Relaxed structures: LiScAs2O7

One point defect at a time was put into LiScAs2O7: O vacancy (site 2 of 4); H interstitial. The perfect cell has 33 atoms. Its lattice was held, and the atoms relaxed.

LiScAs2O7 (C2), relaxed in HSE06:
{"group": "C2", "cell": {"a": 6.797, "b": 8.568, "c": 4.864, "beta": 104.08}, "sites": [["As", "4c", 0.2154, 0.7147, 0.4082], ["Li", "2a", 0, 0.9998, 0], ["O", "2b", 0, 0.7846, 0.5], ["O", "4c", 0.1122, 0.1979, 0.2834], ["O", "4c", 0.1738, 0.5428, 0.2508], ["O", "4c", 0.2467, 0.8565, 0.1863], ["Sc", "2a", 0, 0.3804, 0]]}

A neutral O vacancy (site 2 of 4) in LiScAs2O7 (C2), 33-atom cell, relaxed in HSE06:
32
Lattice="-5.6209 0 -4.7091 -4.5745 4.2841 4.725 4.5745 4.2841 -4.725" pbc="T T T"
O -2.555 5.979 -6.049
O 0.152 4.642 -5.875
O -3.689 3.09 -5.592
Li -1.846 4.045 -5.43
Sc 1.229 3.299 -4.704
O -0.82 3.041 -3.871
O -4.04 7.192 -3.795
O -5.101 1.772 -3.36
O -4.919 4.599 -3.369
O 1.814 4.692 -3.398
As -1.296 1.882 -2.775
As -4.67 6.084 -2.722
As 2.075 6.164 -2.696
O -6.193 6.759 -2.19
O -2.791 2.468 -2.105
As -1.142 6.167 -1.99
O 0.618 6.786 -2.04
As -4.414 1.869 -1.859
As -7.825 6.149 -1.907
O -0.352 1.704 -1.403
O -3.772 5.967 -1.322
O -7.775 4.657 -1.165
O -1.014 4.723 -1.059
O -1.486 7.385 -0.802
O -4.877 3.031 -0.733
Li -2.986 4.318 -0.222
Sc -6.812 3.329 -0.026
Sc -0.045 3.277 0.001
O -1.959 3.006 0.915
O -6.118 4.684 1.254
O -2.916 5.991 1.315
Li -4.357 4.079 4.103

A neutral O vacancy (site 2 of 4) in LiScAs2O7 (C2), 33-atom cell, relaxed in PBEsol:
32
Lattice="-5.5991 0 -4.7122 -4.55 4.2816 4.7201 4.55 4.2816 -4.7201" pbc="T T T"
O -2.504 5.97 -6.046
O 0.134 4.625 -5.87
O -3.685 3.12 -5.583
Li -1.839 4.037 -5.432
Sc 1.221 3.303 -4.705
O -0.816 3.055 -3.885
O -4.034 7.199 -3.818
O -5.079 1.751 -3.393
O -4.889 4.569 -3.362
O 1.815 4.666 -3.388
As -1.276 1.882 -2.774
As -4.655 6.078 -2.728
As 2.076 6.158 -2.692
O -6.179 6.781 -2.186
O -2.77 2.496 -2.075
As -1.162 6.172 -1.998
O 0.62 6.801 -2.018
As -4.415 1.868 -1.868
As -7.837 6.152 -1.915
O -0.309 1.696 -1.397
O -3.725 5.96 -1.329
O -7.767 4.644 -1.162
O -1.023 4.709 -1.062
O -1.477 7.401 -0.789
O -4.847 3.054 -0.724
Li -3.008 4.265 -0.279
Sc -6.785 3.337 -0.036
Sc -0.056 3.286 -0.006
O -1.946 3.013 0.898
O -6.084 4.664 1.255
O -2.927 5.968 1.289
Li -4.296 4.069 4.151

A neutral O vacancy (site 2 of 4) in LiScAs2O7 (C2), 33-atom cell, relaxed in r2SCAN:
32
Lattice="-5.6223 0 -4.7107 -4.5667 4.2785 4.716 4.5667 4.2785 -4.716" pbc="T T T"
O -2.549 5.959 -6.042
O 0.15 4.629 -5.877
O -3.698 3.095 -5.588
Li -1.85 4.04 -5.426
Sc 1.223 3.293 -4.701
O -0.82 3.049 -3.872
O -4.051 7.191 -3.797
O -5.099 1.749 -3.38
O -4.919 4.582 -3.365
O 1.812 4.678 -3.388
As -1.292 1.884 -2.773
As -4.676 6.075 -2.721
As 2.077 6.156 -2.688
O -6.199 6.771 -2.197
O -2.789 2.491 -2.105
As -1.139 6.167 -2.006
O 0.623 6.795 -2.025
As -4.413 1.865 -1.874
As -7.834 6.14 -1.915
O -0.35 1.695 -1.395
O -3.776 5.948 -1.317
O -7.773 4.644 -1.167
O -1.013 4.717 -1.075
O -1.486 7.382 -0.806
O -4.868 3.034 -0.74
Li -3.015 4.292 -0.247
Sc -6.804 3.319 -0.027
Sc -0.051 3.278 -0.007
O -1.955 3.008 0.909
O -6.108 4.676 1.249
O -2.921 5.965 1.305
Li -4.332 4.079 4.15

A neutral H interstitial in LiScAs2O7 (C2), 33-atom cell, spin-polarized, relaxed in HSE06:
34
Lattice="-5.6209 0 -4.7091 -4.5745 4.2841 4.725 4.5745 4.2841 -4.725" pbc="T T T"
O -2.643 6.018 -6.13
O 0.255 4.659 -5.92
O -3.706 3.098 -5.544
Li -2.105 4.289 -4.91
Sc 1.106 3.297 -4.623
O -0.856 2.917 -3.951
O -4.118 7.269 -3.794
O -1.631 5.813 -3.623
O -5.146 1.693 -3.421
O -4.91 4.65 -3.443
O 1.601 4.702 -3.334
As -1.326 1.83 -2.792
As 1.983 6.194 -2.756
As -4.663 6.114 -2.727
O -2.831 2.504 -2.249
O 0.508 6.852 -2.16
O -6.168 6.752 -2.149
As -1.136 6.12 -2.003
As -4.423 1.855 -1.928
As -7.79 6.161 -1.852
O -0.419 1.727 -1.393
O -3.71 5.985 -1.352
O -0.997 4.633 -1.198
H -1.374 8.44 -1.169
O -7.761 4.688 -1.082
O -4.883 3.105 -0.915
O -1.421 7.743 -0.497
Li -3.084 4.184 -0.432
Sc -6.782 3.205 -0.005
Sc -0.047 3.278 -0.008
Li -9.78 4.324 0.064
O -2.017 2.982 0.817
O -6.149 4.568 1.394
O -2.878 6.038 1.359

A neutral H interstitial in LiScAs2O7 (C2), 33-atom cell, spin-polarized, relaxed in PBEsol:
34
Lattice="-5.5991 0 -4.7122 -4.55 4.2816 4.7201 4.55 4.2816 -4.7201" pbc="T T T"
O -2.558 6.018 -6.111
O 0.137 4.653 -5.837
O -3.667 3.147 -5.506
Li -1.991 4.297 -4.992
Sc -5.614 3.269 -4.683
Sc 1.092 3.303 -4.602
O -0.872 2.887 -3.95
O -4.124 7.304 -3.829
O -1.649 5.833 -3.61
O -5.093 1.688 -3.419
O -4.923 4.665 -3.427
O 1.607 4.669 -3.285
As -1.307 1.839 -2.728
As -4.634 6.144 -2.728
As 1.999 6.186 -2.725
O -2.803 2.508 -2.103
O -6.121 6.823 -2.099
O 0.526 6.851 -2.082
As -1.151 6.055 -1.964
As -4.45 1.859 -1.881
As -7.758 6.191 -1.837
H -1.573 8.322 -1.503
O -0.297 1.726 -1.383
O -3.637 5.997 -1.362
O -1.006 4.508 -1.238
O -7.724 4.696 -1.072
O -4.867 3.159 -0.878
O -1.508 7.825 -0.642
Li -3.025 4.091 -0.514
Li -9.784 4.293 -0.179
Sc -6.759 3.232 0.018
O -1.986 2.972 0.817
O -2.817 6.05 1.338
O -6.166 4.542 1.505

A neutral H interstitial in LiScAs2O7 (C2), 33-atom cell, spin-polarized, relaxed in r2SCAN:
34
Lattice="-5.6223 0 -4.7107 -4.5667 4.2785 4.716 4.5667 4.2785 -4.716" pbc="T T T"
O -2.634 5.992 -6.127
O 0.246 4.648 -5.916
O -3.712 3.103 -5.54
Li -2.079 4.276 -4.949
Sc 1.099 3.292 -4.616
O -0.865 2.904 -3.963
O -4.114 7.259 -3.803
O -1.612 5.797 -3.627
O -5.137 1.681 -3.434
O -4.932 4.639 -3.43
O 1.54 4.688 -3.294
As -1.327 1.825 -2.789
As -4.667 6.111 -2.728
As 1.97 6.183 -2.739
O -2.825 2.522 -2.234
O -6.166 6.778 -2.143
O 0.51 6.875 -2.121
As -1.144 6.116 -1.997
As -4.423 1.854 -1.935
As -7.789 6.157 -1.86
O -0.402 1.716 -1.396
O -3.704 5.973 -1.353
O -1.004 4.622 -1.197
H -1.389 8.441 -1.161
O -7.76 4.678 -1.089
O -4.881 3.112 -0.919
O -1.423 7.757 -0.474
Li -3.079 4.174 -0.444
Sc -6.773 3.195 -0.011
Sc -0.05 3.272 -0.007
Li -9.744 4.315 -0.016
O -2.02 2.962 0.807
O -2.866 6.015 1.343
O -6.157 4.55 1.402
